Relaxed structures: YRu2Si2

One point defect at a time was put into YRu2Si2: Si vacancy; Y vacancy. The perfect cell has 25 atoms. Its lattice was held, and the atoms relaxed.

A neutral Si vacancy in YRu2Si2 (I4/mmm), 25-atom cell, relaxed in PBEsol (VASP):
{"group": "I4", "cell": {"a": 9.252, "c": 9.498}, "sites": [["Ru", "4b", 0, 0.5, 0.2495], ["Ru", "8c", 0.0946, 0.8113, 0.743], ["Ru", "8c", 0.0982, 0.8007, 0.2549], ["Si", "2a", 0, 0, 0.3794], ["Si", "8c", 0.0988, 0.2978, 0.8675], ["Si", "8c", 0.1035, 0.2996, 0.1339], ["Y", "2a", 0, 0, 0.0016], ["Y", "8c", 0.1051, 0.3053, 0.4979]]}

A neutral Y vacancy in YRu2Si2 (I4/mmm), 25-atom cell, relaxed in PBEsol (VASP):
{"group": "I4/m", "cell": {"a": 9.252, "c": 9.498}, "sites": [["Ru", "4d", 0, 0.5, 0.25], ["Ru", "16i", 0.099, 0.8008, 0.2513], ["Si", "4e", 0, 0, 0.3688], ["Si", "16i", 0.1009, 0.2992, 0.1317], ["Y", "8h", 0.0995, 0.3003, 0.5]]}
